Magnetic moments of Os2NiO6 (R-3m)

The starting structure is that of PbRe2O6 (R-3m), with Pb replaced by Ni, and Re replaced by Os.

VASP relaxed the atoms and the lattice in PBE+U, with PBE PAW potentials (O, Ni_pv, Os), a 520 eV cutoff, Gaussian smearing of 0.05 eV, U = 6.2 eV on Ni d and 3×3×3 k-points along the computed cell's own vectors. r2SCAN was run once at that geometry, with no U, from the same starting spins. The spins are collinear and spin–orbit coupling is left out, so no moment has an orbital part. An atom's moment is the part within a sphere round it, so the atoms' moments needn't add up to the cell's. In a test, such moments on V to Ni lay typically 0.2 to 0.4 μB from measured ordered moments. In a test, a search of spin orders like the one below ended with antiparallel spins for three in four known antiferromagnets, and with parallel ones for seven in eight ferromagnets.

Computing times, on virtual CPUs of a shared Intel Xeon server
Method | k-points | Work | Runs | Total CPU time
PBE+U (VASP) | 3×3×3 | 1 cell of 27 atoms, relaxed | 7 | 4.1 h
r2SCAN (VASP) | 3×3×3 | 1 cell of 27 atoms, fixed geometry | 1 | 1.7 h
A total includes any relaxation, mostly from another method's geometry, and further runs for band edges, spin states, other properties or references, whose cells and meshes can differ.

A machine-learned potential finds that the relaxed structure, once disturbed, distorts and gains about 48 meV per atom or more. In a metal, r2SCAN tends to overstate moments. The PBE+U formation energy is against the pure elements, each relaxed by the same method but with no U on Ni. It includes the fitted corrections of Wang et al. (2021) that the Materials Project uses: −0.687 eV for each O and −2.541 eV for each Ni. In a test on known compounds, such values lay typically 0.05 eV per atom from measured enthalpies, and over 0.18 in one case of ten. It doesn't show whether the crystal is stable against other compounds.

Net spin moment of the 27-atom cell: PBE+U gives 3.81 μB, r2SCAN gives 3.34 μB
Formation energy: PBE+U gives −1.219 eV/atom
Volume: PBE+U gives 12.68 Å³ per atom

In PBE+U the state given has parallel spins, and no gap or one of under 0.1 eV. Its spins started with sizes of 3 μB on Ni and 1 μB on Os. The crystal was first relaxed from a start with parallel spins, and two other patterns of signs were then tried at that geometry. The first state is the one given. The nearest other had antiparallel spins that don't cancel, with a net moment of 0.17 μB for this cell, and lay 2 meV per atom of Ni above it. So small a difference leaves the true order open. The relaxation kept the symmetry of the atoms and their starting spins. Any distortions of under 0.02 Å were then averaged out.

The crystal is trigonal, R-3m (No. 166, hexagonal axes), with a = 10.367 Å, c = 11.033 Å. These and the sites are of the conventional cell, and the computed one has 27 atoms.

Element | Site | Position | Spin moment in PBE+U (μB) | Spin moment in r2SCAN (μB)
O | 18h | 0.0341, 0.5171, 0.1324 | −0.04 | −0.05
O | 18f | 0, 0.2876, 0 | −0.02 | −0.02
O | 18h | 0.1853, 0.0926, 0.1816 | 0.03 | 0.07
Ni | 6c | 0, 0, 0.2677 | 1.72 | 1.53
Ni | 3a | 0, 0, 0 | 1.71 | 1.45
Os | 18g | 0, 0.3480, 1/2 | −0.20 | −0.22